Relaxed structures: CsF

Hydrostatic pressure was applied to CsF. The atoms and the lattice relaxed at each pressure.

CsF (Fm-3m), relaxed in AM05 (Quantum ESPRESSO):
{"group": "Fm-3m", "cell": {"a": 6.048}, "sites": [["Cs", "4a", 0, 0, 0], ["F", "4b", 0, 0, 0.5]]}

CsF (Fm-3m), at 1 GPa, relaxed in r2SCAN (VASP):
{"group": "Fm-3m", "cell": {"a": 5.944}, "sites": [["Cs", "4a", 0, 0, 0], ["F", "4b", 0, 0, 0.5]]}

CsF (Fm-3m), at 1 GPa, relaxed in AM05 (Quantum ESPRESSO):
{"group": "Fm-3m", "cell": {"a": 5.962}, "sites": [["Cs", "4a", 0, 0, 0], ["F", "4b", 0, 0, 0.5]]}

CsF (Fm-3m), at 1 GPa, relaxed in r2SCAN+rVV10 (VASP):
{"group": "Fm-3m", "cell": {"a": 5.894}, "sites": [["Cs", "4a", 0, 0, 0], ["F", "4b", 0, 0, 0.5]]}

CsF (Fm-3m), at 1 GPa, relaxed in LDA (CP2K):
{"group": "Fm-3m", "cell": {"a": 5.777}, "sites": [["Cs", "4a", 0, 0, 0], ["F", "4b", 0, 0, 0.5]]}

CsF (Fm-3m), at 2 GPa, relaxed in AM05 (Quantum ESPRESSO):
{"group": "Fm-3m", "cell": {"a": 5.893}, "sites": [["Cs", "4a", 0, 0, 0], ["F", "4b", 0, 0, 0.5]]}

CsF (Fm-3m), at 2 GPa, relaxed in r2SCAN+rVV10 (VASP):
{"group": "Fm-3m", "cell": {"a": 5.84}, "sites": [["Cs", "4a", 0, 0, 0], ["F", "4b", 0, 0, 0.5]]}

CsF (Fm-3m), at 3 GPa, relaxed in r2SCAN (VASP):
{"group": "Fm-3m", "cell": {"a": 5.835}, "sites": [["Cs", "4a", 0, 0, 0], ["F", "4b", 0, 0, 0.5]]}

CsF (Fm-3m), at 3 GPa, relaxed in AM05 (Quantum ESPRESSO):
{"group": "Fm-3m", "cell": {"a": 5.834}, "sites": [["Cs", "4a", 0, 0, 0], ["F", "4b", 0, 0, 0.5]]}

CsF (Fm-3m), at 3 GPa, relaxed in r2SCAN+rVV10 (VASP):
{"group": "Fm-3m", "cell": {"a": 5.794}, "sites": [["Cs", "4a", 0, 0, 0], ["F", "4b", 0, 0, 0.5]]}

CsF (Fm-3m), at 3 GPa, relaxed in LDA (CP2K):
{"group": "Fm-3m", "cell": {"a": 5.694}, "sites": [["Cs", "4a", 0, 0, 0], ["F", "4b", 0, 0, 0.5]]}

CsF (Fm-3m), at 4 GPa, relaxed in AM05 (Quantum ESPRESSO):
{"group": "Fm-3m", "cell": {"a": 5.783}, "sites": [["Cs", "4a", 0, 0, 0], ["F", "4b", 0, 0, 0.5]]}

CsF (Fm-3m), at 4 GPa, relaxed in r2SCAN+rVV10 (VASP):
{"group": "Fm-3m", "cell": {"a": 5.752}, "sites": [["Cs", "4a", 0, 0, 0], ["F", "4b", 0, 0, 0.5]]}
